Computed properties of V2Mo2O11 (R-3m)

The starting structure is that of Ta2Mo2O11 (R-3m), with Ta replaced by V.

How was it computed?
PBE+D3(BJ): plane-wave DFT, gave the structure
PBE0: hybrid DFT, at the PBE+D3(BJ) geometry
MACE-MPA-0+D3(BJ): machine-learned potential, relaxed for itself

Computing times, on virtual CPUs of a shared Intel Xeon (Granite Rapids) server
Method | k-points | One run
PBE+D3(BJ) | 6×6×6 | 75 s on 1 CPU
r2SCAN+D3(BJ)-ATM | 6×6×6 | 56 s on 1 CPU
PBE0 | 3×3×3 | 4.5 min on 1 CPU
MACE-MPA-0+D3(BJ) | n/a | under 1 s on 1 CPU
One run is the wall time to compute the 15-atom cell from scratch, at fixed geometry with those k-points, plus any analysis of its bands, orbitals and charges, which differs between methods.

A machine-learned potential finds that this structure, once disturbed, distorts and gains at least 12 meV per atom.

What does the calculation predict?
Band gap (eV): PBE+D3(BJ) gives 0.74, PBE0 gives 2.44
Formation energy (eV/atom): PBE+D3(BJ) gives −1.995
Volume per atom (Å³): PBE+D3(BJ) gives 14.09, MACE-MPA-0+D3(BJ) gives 15.30
Bulk modulus (GPa): PBE+D3(BJ) gives 57, MACE-MPA-0+D3(BJ) gives 46

In PBE+D3(BJ) the gap is nearly direct; the valence edge is mainly O p; the conduction edge is mainly V d.

What is known of its stability?
At 0 K, PBE+D3(BJ) finds it unstable, with imaginary vibration at the zone centre (down to 461i cm⁻¹).

Where are the atoms?
The crystal is trigonal (R-3m). Its primitive cell in extended XYZ format, in Å:
15
Lattice="0 4.7017 2.7145 0 0 -5.429 -8.2802 -1.5672 2.7145" pbc="T T T"
O -6.135 2.301 3.985
O -6.135 0.1 2.715
O -6.135 2.301 1.444
O -2.145 3.035 -2.715
O -2.145 0.834 -3.985
O -2.145 0.834 -1.444
O -4.499 0 0
O -3.781 3.134 0
O 0 2.351 1.357
O 0 2.351 -1.357
O 0 0 -2.715
V -0.895 1.567 -2.715
V -7.385 1.567 2.715
Mo -2.779 0 0
Mo -5.501 3.134 0